Relaxed structures: Rh4NiZnIn2

The amount of Sn in Rh4NiZnIn2 was varied, by putting it in place of one In atom (site 2 of 2) in cells of 32 and 16 atoms. In each cell the atoms and the lattice relaxed.

Sn substituting for In (site 2 of 2) in Rh4NiZnIn2 (P4/mmm), 12.5% Sn, spin-polarized, relaxed in r2SCAN:
{"group": "I4/mmm", "cell": {"a": 8.742, "c": 12.327}, "sites": [["In", "2b", 0, 0, 0.5], ["In", "4c", 0, 0.5, 0], ["In", "8f", 0.25, 0.25, 0.25], ["Ni", "8h", 0.2484, 0.2484, 0.5], ["Rh", "16n", 0, 0.2475, 0.1225], ["Rh", "16n", 0, 0.2504, 0.3762], ["Sn", "2a", 0, 0, 0], ["Zn", "4d", 0, 0.5, 0.25], ["Zn", "4e", 0, 0, 0.2521]]}

Sn substituting for In (site 2 of 2) in Rh4NiZnIn2 (P4/mmm), 12.5% Sn, spin-polarized, relaxed in PBEsol:
{"group": "I4/mmm", "cell": {"a": 8.704, "c": 12.243}, "sites": [["In", "2b", 0, 0, 0.5], ["In", "4c", 0, 0.5, 0], ["In", "8f", 0.25, 0.25, 0.25], ["Ni", "8h", 0.2485, 0.2485, 0.5], ["Rh", "16n", 0, 0.2476, 0.1227], ["Rh", "16n", 0, 0.2505, 0.3761], ["Sn", "2a", 0, 0, 0], ["Zn", "4d", 0, 0.5, 0.25], ["Zn", "4e", 0, 0, 0.2521]]}

Sn substituting for In (site 2 of 2) in Rh4NiZnIn2 (P4/mmm), 25% Sn, spin-polarized, relaxed in r2SCAN:
{"group": "I4/mmm", "cell": {"a": 6.188, "c": 12.296}, "sites": [["In", "2b", 0, 0, 0.5], ["In", "4d", 0, 0.5, 0.25], ["Ni", "4c", 0, 0.5, 0], ["Rh", "16m", 0.2472, 0.2472, 0.1229], ["Sn", "2a", 0, 0, 0], ["Zn", "4e", 0, 0, 0.253]]}

Sn substituting for In (site 2 of 2) in Rh4NiZnIn2 (P4/mmm), 25% Sn, spin-polarized, relaxed in PBEsol:
{"group": "I4/mmm", "cell": {"a": 6.161, "c": 12.216}, "sites": [["In", "2b", 0, 0, 0.5], ["In", "4d", 0, 0.5, 0.25], ["Ni", "4c", 0, 0.5, 0], ["Rh", "16m", 0.2474, 0.2474, 0.1228], ["Sn", "2a", 0, 0, 0], ["Zn", "4e", 0, 0, 0.2528]]}
